Relaxed structures: SiGe

Films of SiGe with (11-20) faces were cut to different thicknesses. Hydrogen caps every broken bond. Indices refer to the conventional cell of the ordered crystal (P3m1). On the cubic axes of the simpler crystal in which Si and Ge aren't told apart, (11-20) is of the type {110}. The in-plane lattice was held at the bulk's, and all atoms relaxed.

SiGe (P3m1), relaxed in PBE (GPAW):
{"group": "P3m1", "cell": {"a": 3.971, "c": 9.707}, "sites": [["Ge", "1b", "1/3", "2/3", 0.8312], ["Ge", "1c", "2/3", "1/3", 0.1642], ["Ge", "1c", "2/3", "1/3", 0.4212], ["Si", "1a", 0, 0, 0.5043], ["Si", "1a", 0, 0, 0.7476], ["Si", "1b", "1/3", "2/3", 0.0815]]}

The (11-20) surface of SiGe (P3m1), 4.0 Å film, hydrogen-capped, relaxed in PBE (GPAW):
24
Lattice="9.7069 0 0 0 6.8775 0 0 0 17.5357" pbc="T T F"
H 2.155 0.418 6.534
H 8.594 5.001 6.533
H 5.137 6.465 6.535
H 8.428 1.827 6.569
H 5.329 2.758 6.569
H 1.929 4.127 6.574
Si 8.93 1.123 7.801
Ge 1.63 1.158 7.809
Si 2.455 3.422 7.796
Si 4.805 3.46 7.793
Ge 5.634 5.72 7.818
Ge 8.097 5.745 7.818
Si 4.805 0.021 9.742
Ge 5.634 2.281 9.717
Ge 8.097 2.306 9.718
Ge 1.63 4.597 9.727
Si 8.93 4.561 9.735
Si 2.455 6.861 9.74
H 1.929 0.688 10.962
H 8.594 1.562 11.003
H 5.137 3.026 11.001
H 2.155 3.857 11.002
H 8.428 5.265 10.967
H 5.329 6.197 10.967

The (11-20) surface of SiGe (P3m1), 6.0 Å film, hydrogen-capped, relaxed in PBE (GPAW):
30
Lattice="9.7069 0 0 0 6.8775 0 0 0 19.5213" pbc="T T F"
H 2.144 0.418 6.533
H 8.604 5.006 6.53
H 5.138 6.459 6.53
H 8.415 1.836 6.577
H 5.336 2.745 6.578
H 1.934 4.134 6.578
Si 8.921 1.132 7.808
Ge 1.624 1.161 7.811
Si 2.458 3.425 7.8
Si 4.81 3.451 7.8
Ge 5.636 5.716 7.818
Ge 8.102 5.744 7.819
Si 4.809 0.008 9.761
Ge 5.618 2.294 9.761
Ge 8.107 2.294 9.761
Ge 1.645 4.581 9.761
Si 8.926 4.575 9.761
Si 2.448 6.874 9.761
Si 8.921 1.132 11.713
Ge 1.624 1.161 11.711
Si 2.458 3.425 11.721
Si 4.81 3.451 11.722
Ge 5.636 5.716 11.704
Ge 8.102 5.744 11.703
H 8.415 1.836 12.944
H 5.336 2.745 12.944
H 1.934 4.134 12.943
H 2.144 0.418 12.989
H 8.604 5.006 12.991
H 5.138 6.459 12.991

The (11-20) surface of SiGe (P3m1), 7.9 Å film, hydrogen-capped, relaxed in PBE (GPAW):
36
Lattice="9.7069 0 0 0 6.8775 0 0 0 21.5069" pbc="T T F"
H 2.148 0.417 6.534
H 8.607 5.004 6.533
H 5.133 6.459 6.531
H 8.415 1.839 6.579
H 5.334 2.743 6.579
H 1.934 4.135 6.579
Si 8.922 1.132 7.808
Ge 1.625 1.162 7.811
Si 2.457 3.425 7.801
Si 4.809 3.451 7.801
Ge 5.635 5.715 7.816
Ge 8.101 5.746 7.818
Si 4.811 0.003 9.764
Ge 5.618 2.294 9.767
Ge 8.111 2.292 9.767
Ge 1.641 4.583 9.765
Si 8.92 4.58 9.766
Si 2.45 6.876 9.764
Ge 1.641 1.144 11.742
Si 8.92 1.142 11.741
Si 2.45 3.437 11.743
Si 4.811 3.442 11.743
Ge 5.618 5.733 11.74
Ge 8.111 5.73 11.74
Si 4.809 0.012 13.706
Ge 5.635 2.276 13.691
Ge 8.101 2.307 13.689
Ge 1.625 4.6 13.696
Si 8.922 4.57 13.699
Si 2.457 6.864 13.706
H 1.934 0.697 14.928
H 8.415 5.278 14.928
H 5.334 6.181 14.928
H 8.607 1.565 14.974
H 5.133 3.021 14.976
H 2.148 3.856 14.973
